Relaxed structures: MgPtIn

Films of MgPtIn were cut with (100) or (110) faces. Each has the bulk's composition, and bare surfaces. The in-plane lattice was held at the bulk's, and all atoms relaxed.

The (100) surface of MgPtIn (I4mm), 13.9 Å film, relaxed in r2SCAN:
24
Lattice="8.8469 0 0 0 3.4837 0 0 0 25.1428" pbc="T T F"
In 7.396 1.742 6.361
Mg 4.376 1.742 6.545
Pt 1.265 1.742 6.769
Pt 5.786 0 8.039
In 2.78 0 8.201
Mg 8.825 0 8.305
Mg 4.437 1.742 9.922
In 7.178 1.742 9.948
Pt 1.307 1.742 10.054
In 2.807 0 11.682
Pt 5.739 0 11.73
Mg 8.819 0 11.71
Pt 1.315 1.742 13.413
Mg 4.396 1.742 13.433
In 7.231 1.742 13.461
Pt 5.73 0 15.089
Mg 0.013 0 15.221
In 2.755 0 15.195
Mg 4.402 1.742 16.838
In 7.203 1.742 16.941
Pt 1.363 1.742 17.104
Pt 5.688 0 18.374
Mg 8.799 0 18.597
In 2.973 0 18.782

The (100) surface of MgPtIn (I4mm), 13.9 Å film, relaxed in PBEsol:
24
Lattice="8.804 0 0 0 3.4694 0 0 0 25.1428" pbc="T T F"
In 7.363 1.735 6.394
Mg 4.327 1.735 6.536
Pt 1.278 1.735 6.793
Pt 5.746 0 8.065
In 2.777 0 8.231
Mg 8.779 0 8.321
Mg 4.408 1.735 9.937
Pt 1.317 1.735 10.05
In 7.14 1.735 9.95
In 2.796 0 11.694
Pt 5.718 0 11.733
Mg 8.772 0 11.704
Pt 1.316 1.735 13.41
Mg 4.37 1.735 13.439
In 7.198 1.735 13.449
Pt 5.719 0 15.093
Mg 0.006 0 15.206
In 2.738 0 15.192
Mg 4.377 1.735 16.822
In 7.179 1.735 16.911
Pt 1.344 1.735 17.078
Pt 5.68 0 18.349
Mg 8.729 0 18.607
In 2.961 0 18.749

The (110) surface of MgPtIn (I4mm), 14.7 Å film, relaxed in r2SCAN:
18
Lattice="4.9267 0 0 -2.4634 4.4234 0 0 0 25.2661" pbc="T T F"
In 2.463 2.827 6.35
Mg 0 4.392 6.428
Pt 0 1.34 6.644
Pt 2.463 1.311 8.922
In 0 2.814 8.959
Mg 2.463 4.411 8.954
Mg 2.463 0.004 11.395
Pt 0 1.312 11.403
In 2.463 2.796 11.412
Mg 0 0.004 13.871
Pt 2.463 1.312 13.863
In 0 2.796 13.855
Pt 0 1.311 16.344
In 2.463 2.814 16.307
Mg 0 4.411 16.312
Pt 2.463 1.34 18.622
Mg 2.463 4.392 18.838
In 0 2.827 18.916

The (110) surface of MgPtIn (I4mm), 14.7 Å film, relaxed in PBEsol:
18
Lattice="4.9065 0 0 -2.4532 4.402 0 0 0 25.2661" pbc="T T F"
In 2.453 2.811 6.392
Mg 0 4.36 6.429
Pt 0 1.332 6.67
Pt 2.453 1.316 8.925
In 0 2.805 8.973
Mg 2.453 4.385 8.974
Pt 0 1.316 11.41
In 2.453 2.782 11.414
Mg 0 4.4 11.399
Pt 2.453 1.316 13.856
In 0 2.782 13.852
Mg 2.453 4.4 13.867
Pt 0 1.316 16.341
In 2.453 2.805 16.293
Mg 0 4.385 16.292
Pt 2.453 1.332 18.596
Mg 2.453 4.36 18.837
In 0 2.811 18.874
